Trigonal Eu3MnAg5 from first principles

The starting structure is that of Y3MnAu5 (R-3), with Y replaced by Eu, and Au replaced by Ag.

VASP relaxed the atoms and the lattice in PBE+U, with PBE PAW potentials (Mn_pv, Ag, Eu), a 520 eV cutoff, Gaussian smearing of 0.1 eV, U = 6 eV on Eu f and 4×4×4 k-points along the computed cell's own vectors. The spins are collinear and spin–orbit coupling is left out, so no moment has an orbital part. An atom's moment is the part within a sphere round it, so the atoms' moments needn't add up to the cell's. In a test, such moments on V to Ni lay typically 0.2 to 0.4 μB from measured ordered moments. In a test, a search of spin orders like the one below ended with antiparallel spins for three in four known antiferromagnets, and with parallel ones for seven in eight ferromagnets.

Computing times, on virtual CPUs of a shared server
Method | k-points | Work | Runs | Total CPU time
PBE+U (VASP) | 4×4×4 | 1 cell of 18 atoms, relaxed | 7 | 59 h
A total includes any relaxation, mostly from another method's geometry, and further runs for band edges, spin states, other properties or references, whose cells and meshes can differ.

The PBE+U formation energy is against the pure elements, each relaxed by the same method, and has no fitted corrections. In a test on known compounds, such values lay typically 0.05 eV per atom from measured enthalpies, and over 0.18 in one case of ten. It doesn't show whether the crystal is stable against other compounds.

The crystal is trigonal (R-3). Its 18-atom cell in fractional coordinates:
a, b, c = 8.402, 8.402, 8.402 Å; α, β, γ = 64.14°, 64.14°, 64.14°
Mn 0.6455 0.6455 0.6455
Mn 0.3545 0.3545 0.3545
Ag 0 0 0
Ag 0.5 0.5 0.5
Ag 0.7841 0.7841 0.7841
Ag 0.2159 0.2159 0.2159
Ag 0.9653 0.5459 0.3298
Ag 0.3298 0.9653 0.5459
Ag 0.5459 0.3298 0.9653
Ag 0.0347 0.4541 0.6702
Ag 0.6702 0.0347 0.4541
Ag 0.4541 0.6702 0.0347
Eu 0.8774 0.1838 0.6313
Eu 0.6313 0.8774 0.1838
Eu 0.1838 0.6313 0.8774
Eu 0.1226 0.8162 0.3687
Eu 0.3687 0.1226 0.8162
Eu 0.8162 0.3687 0.1226

Spin moments in μB, in the same order of atoms:
PBE+U: 4.07 −4.07 0.00 0.00 0.01 −0.01 0.00 0.00 0.00 0.00 0.00 0.00 −6.75 −6.75 −6.75 6.75 6.75 6.75

Property | Method and value
Net spin moment of the 18-atom cell | PBE+U gives 0.00 μB
Formation energy | PBE+U gives −0.112 eV/atom
Volume | PBE+U gives 25.43 Å³ per atom

In PBE+U the state given has antiparallel spins that cancel, and no gap or one of under 0.1 eV. Its spins started with sizes of 4 μB on Mn and 7 μB on Eu. The crystal was first relaxed from a start with the spin of Eu opposed to those of the 3d metals, and two other patterns of signs were then tried at that geometry. The lower lay 8 meV per atom of Eu or Mn below the first state, so it was relaxed in its turn and is the one given. The first had parallel spins, with a net moment of 51.73 μB for this cell. So small a difference leaves the true order open. The relaxation kept the symmetry of the atoms and their starting spins. Any distortions of under 0.02 Å were then averaged out.